Orthorhombic NiPt2AgAl4 from first principles

This crystal was built from CoPt2AgAl4 (Pmmm; itself made from CoNiAl2 by substitution) by replacing Co by Ni.

Method
We optimised the atoms and lattice with plane-wave PBEsol in our DFT code, keeping the symmetry. For comparison we relaxed it with the hybrid HSE06 (our DFT code) and the machine-learned potential MACE-MPA-0.

Computing times, on virtual CPUs of a shared AMD EPYC server
Method | k-points | One run
PBEsol (our DFT code) | 12×6×6 | 46 s on 1 CPU
r2SCAN (VASP) | 12×6×6 | not given
mBEEF (VASP) | 12×6×6 | not given
HSE06 (our DFT code) | 10×5×5 | 48 s on 4 CPUs
MACE-MPA-0 | n/a | under 1 s on 1 CPU
PBEsol+DMFT (w2dynamics) | 12×6×6 | not given
One run is the wall time to compute the 8-atom cell from scratch, at fixed geometry with those k-points, plus any analysis of its bands, orbitals and charges, which differs between methods. DMFT's k-points and times are for primitive cells, which can have fewer atoms, and one run covers its bands and all the iterations of its loop.

The properties listed below are for a state with no moment on Ni. HSE06 tends to make a metal's bands too wide and its moments too large, so a GGA is often nearer to measurement. The density of states is a broadened average over interpolated bands, and can be 20% or more from the value at the Fermi level itself.

Structure
The crystal is orthorhombic, Pmmm (No. 47), with a = 3.034 Å, b = 5.936 Å, c = 6.236 Å. Its sites are Al 4u (0, 0.246, 0.234); Ni 1b (1/2, 0, 0); Ag 1d (1/2, 0, 1/2); Pt 1f (1/2, 1/2, 0), 1h (1/2, 1/2, 1/2).

Properties
Method | Formation energy (eV/atom) | Volume per atom (Å³) | Bulk modulus (GPa) | Density of states at E_F (states/eV per atom)
PBEsol | −0.640 | 14.04 | n/a | 0.30
HSE06 | −0.723 | 14.19 | n/a | 0.25
MACE-MPA-0 | −0.624 | 14.31 | 159 | n/a

It has no band gap in PBEsol. It has none in HSE06 either. Dynamical mean-field theory (PBEsol+DMFT in w2dynamics; U = 8.5 eV and J = 0.93 eV on Ni d) describes the paramagnet at 600 K. Such results depend on U and J. The paramagnet is a Fermi liquid. It has a mass enhancement of 1.0 and no large unscreened d moment.

Stability
At 0 K, MACE-MPA-0 finds a vibration that is very soft or unstable.